MgNiCr3O8 (P21)

The starting structure is that of Mg2Mn3O8 (Pmn21), with Mn replaced by Cr, and the Mg on one of its sites replaced by Ni.

VASP relaxed the atoms and the lattice in PBE+U, with PBE PAW potentials (O, Mg, Cr_pv, Ni_pv), a 520 eV cutoff, Gaussian smearing of 0.05 eV, U = 3.7 eV on Cr d, U = 6.2 eV on Ni d and 4×5×3 k-points along the computed cell's own vectors. r2SCAN was run once at that geometry, with no U, from the same starting spins. Its potential for Cr has the 3p shell in the core. The spins are collinear and spin–orbit coupling is left out, so no moment has an orbital part. An atom's moment is the part within a sphere round it, so the atoms' moments needn't add up to the cell's. In a test, such moments on V to Ni lay typically 0.2 to 0.4 μB from measured ordered moments. In a test, a search of spin orders like the one below ended with antiparallel spins for three in four known antiferromagnets, and with parallel ones for seven in eight ferromagnets.

Computing times, on virtual CPUs of a shared server
Method | k-points | Work | Runs | Total CPU time
PBE+U (VASP) | 4×5×3 | 1 cell of 26 atoms, relaxed | 33 | 56 h
r2SCAN (VASP) | 4×5×3 | 1 cell of 26 atoms, fixed geometry | 1 | 3.8 h
A total includes any relaxation, mostly from another method's geometry, and further runs for band edges, spin states, other properties or references, whose cells and meshes can differ.

The PBE+U formation energy is against the pure elements, each relaxed by the same method but with no U on Cr or Ni. It includes the fitted corrections of Wang et al. (2021) that the Materials Project uses: −0.687 eV for each O, −1.999 eV for each Cr and −2.541 eV for each Ni. In a test on known compounds, such values lay typically 0.05 eV per atom from measured enthalpies, and over 0.18 in one case of ten. It doesn't show whether the crystal is stable against other compounds.

The crystal is monoclinic (P21). Its 26-atom cell in POSCAR format:
MgNiCr3O8
1.0
5.8777 0.0032 0
0.0028 5.0369 0
0 0 9.4015
O Mg Cr Ni
16 2 6 2
Direct
0.507 0.1727 0.8918
0.4997 0.8461 0.3887
0.5057 0.5202 0.6103
0.4828 0.45 0.1141
0.7201 0.9781 0.6227
0.7455 0.3411 0.4056
0.7543 0.6582 0.9056
0.7797 0.0211 0.1227
0.0001 0.1531 0.8887
0.9941 0.4791 0.1103
0.9928 0.8265 0.3918
0.017 0.5492 0.6141
0.222 0.0037 0.1168
0.2331 0.6479 0.8962
0.2667 0.3514 0.3962
0.2778 0.9955 0.6168
0.496 0.8173 0.7755
0.0038 0.1819 0.2755
0.5026 0.1874 0.4984
0.7343 0.3149 0.9967
0.7655 0.6843 0.4967
0.9972 0.8118 0.9984
0.2453 0.6702 0.5
0.2545 0.329 0
0.503 0.8217 0.1797
0.9968 0.1776 0.6797

Spin moments in μB, in the same order of atoms:
PBE+U: −0.14 −0.06 −0.02 −0.13 −0.08 −0.15 −0.15 −0.08 −0.06 −0.02 −0.14 −0.13 −0.09 −0.13 −0.13 −0.09 0.00 0.00 2.23 2.23 2.23 2.23 2.20 2.20 −1.81 −1.81
r2SCAN: −0.17 −0.10 0.00 −0.21 −0.13 −0.14 −0.14 −0.13 −0.10 0.00 −0.17 −0.21 −0.14 −0.13 −0.13 −0.14 0.00 0.00 2.25 2.23 2.23 2.25 2.32 2.32 −1.75 −1.75

Net spin moment of the 26-atom cell: PBE+U gives 8.00 μB, r2SCAN gives 8.00 μB
Formation energy: PBE+U gives −2.059 eV/atom
Volume: PBE+U gives 10.71 Å³ per atom

In PBE+U the state given has antiparallel spins that don't cancel, and a gap at the computed k-points. Its spins started with sizes of 4 μB on Cr and 3 μB on Ni. The crystal was first relaxed from a start with parallel spins, and two other patterns of signs were then tried at that geometry. The lower lay 78 meV per atom of Cr or Ni below the first state, so it was relaxed in its turn and was taken further. The first had parallel spins, with a net moment of 20.00 μB for this cell. An order that wasn't tried may lie lower. While the symmetry was kept, the lowest of these states had partly filled d levels and no gap. So it was relaxed again with no symmetry, which lets the d orbitals fill otherwise. That lowered it by 22 meV per atom, and gave the structure and values here. The orders weren't compared again. Any distortions of under 0.02 Å were then averaged out. The crystal started in the space group Pmn21 and ended in P21. That change may belong to this one state at 0 K, and need not be seen in a sample.